Relaxed structures: BiSb3Te6

One point defect at a time was put into BiSb3Te6: Sb vacancy (site 1 of 3); O interstitial. The perfect cell has 30 atoms. Its lattice was held, and the atoms relaxed.

A neutral O interstitial in BiSb3Te6 (Cm), 30-atom cell, relaxed in PBE+D3(BJ) (VASP):
31
Lattice="-6.4498 3.7238 0 6.4498 3.7238 0 -2.1499 -1.2413 -19.9791" pbc="T T T"
Sb -0.098 -0.013 -18.09
Sb 2.09 3.645 -18.09
Sb -2.378 3.592 -18.019
Te -2.278 1.09 -16.364
Te 1.954 1.206 -16.364
O -1.287 4.222 -16.407
Te 0.392 5.191 -16.11
Te 0.003 2.523 -13.687
Te -2.114 6.189 -13.687
Te -4.176 2.554 -13.588
Bi 0.023 0.035 -11.912
Bi 2.192 3.726 -11.912
Bi -2.05 3.781 -11.814
Te -2.136 1.233 -9.829
Te 2.15 1.257 -9.829
Te 0.055 4.997 -9.813
Sb -4.275 2.497 -7.881
Sb 0.011 2.485 -7.893
Sb 4.308 2.491 -7.893
Te -0.005 -0.001 -6.198
Te -2.142 3.728 -6.183
Te 2.146 3.72 -6.198
Te -2.23 1.185 -3.661
Te 2.061 1.2 -3.661
Te -0.115 4.899 -3.673
Sb -4.422 2.412 -2.002
Sb -0.11 2.413 -1.954
Sb 4.184 2.422 -1.954
Te -2.293 3.641 -0.083
Te 2.026 3.697 -0.012
Te -0.085 7.353 -0.012
